Relaxed structures: Co2AgCu

The Ag and Cu atoms of Co2AgCu were arranged in different patterns on the sites that they share. All patterns used one cell of 16 atoms with 8 of these sites, and the atoms and the lattice relaxed.

Co2AgCu (P4mm), spin-polarized, relaxed in r2SCAN:
{"group": "P4mm", "cell": {"a": 2.638, "c": 7.297}, "sites": [["Ag", "1b", 0.5, 0.5, 0.5091], ["Co", "1a", 0, 0, 0.7919], ["Co", "1b", 0.5, 0.5, 0.0033], ["Cu", "1a", 0, 0, 0.2356]]}

Co2AgCu (P4mm), spin-polarized, relaxed in PBEsol:
{"group": "P4mm", "cell": {"a": 2.638, "c": 7.054}, "sites": [["Ag", "1b", 0.5, 0.5, 0.5121], ["Co", "1a", 0, 0, 0.7959], ["Co", "1b", 0.5, 0.5, 0.9976], ["Cu", "1a", 0, 0, 0.2345]]}

Co2AgCu (Pmma), spin-polarized, relaxed in r2SCAN:
{"group": "Pmma", "cell": {"a": 3.692, "b": 3.625, "c": 7.582}, "sites": [["Ag", "2e", 0.25, 0, 0.8662], ["Co", "2e", 0.25, 0, 0.3943], ["Co", "2f", 0.25, 0.5, 0.6046], ["Cu", "2f", 0.25, 0.5, 0.1451]]}

Co2AgCu (Pmma), spin-polarized, relaxed in PBEsol:
{"group": "Pmma", "cell": {"a": 3.693, "b": 3.638, "c": 7.307}, "sites": [["Ag", "2e", 0.25, 0, 0.8634], ["Co", "2e", 0.25, 0, 0.3991], ["Co", "2f", 0.25, 0.5, 0.5998], ["Cu", "2f", 0.25, 0.5, 0.1465]]}

Co2AgCu (Cm), spin-polarized, relaxed in r2SCAN:
{"group": "Cm", "cell": {"a": 7.393, "b": 7.418, "c": 8.276, "beta": 116.35}, "sites": [["Ag", "2a", 0.264, 0.5, 0.5282], ["Ag", "2a", 0.3705, 0, 0.2556], ["Ag", "4b", 0.0152, 0.2439, 0.5259], ["Co", "2a", 0.0139, 0.5, 0.014], ["Co", "2a", 0.1392, 0.5, 0.7909], ["Co", "2a", 0.1572, 0, 0.8035], ["Co", "2a", 0.4937, 0.5, 0.0021], ["Co", "4b", 0.2539, 0.2571, 0.0084], ["Co", "4b", 0.399, 0.2443, 0.7974], ["Cu", "2a", 0.2682, 0, 0.5329], ["Cu", "2a", 0.3833, 0.5, 0.2547], ["Cu", "4b", 0.1233, 0.2486, 0.2502]]}

Co2AgCu (Cm), spin-polarized, relaxed in PBEsol:
{"group": "Cm", "cell": {"a": 7.403, "b": 7.425, "c": 8.044, "beta": 117.24}, "sites": [["Ag", "2a", 0.2656, 0.5, 0.5305], ["Ag", "2a", 0.3693, 0, 0.2534], ["Ag", "4b", 0.0163, 0.2443, 0.5286], ["Co", "2a", 0.0123, 0.5, 0.0098], ["Co", "2a", 0.1404, 0.5, 0.7945], ["Co", "2a", 0.1603, 0, 0.808], ["Co", "2a", 0.4902, 0.5, 0.996], ["Co", "4b", 0.2514, 0.2575, 0.0031], ["Co", "4b", 0.4012, 0.2435, 0.8019], ["Cu", "2a", 0.2689, 0, 0.536], ["Cu", "2a", 0.3825, 0.5, 0.2525], ["Cu", "4b", 0.1227, 0.2482, 0.2488]]}

Co2AgCu (I-4m2), spin-polarized, relaxed in PBEsol:
{"group": "I-4m2", "cell": {"a": 5.254, "c": 14.253}, "sites": [["Ag", "8i", 0, 0.2547, 0.0696], ["Co", "8i", 0, 0.2365, 0.2971], ["Co", "8i", 0, 0.2647, 0.8037], ["Cu", "8i", 0, 0.24, 0.5701]]}
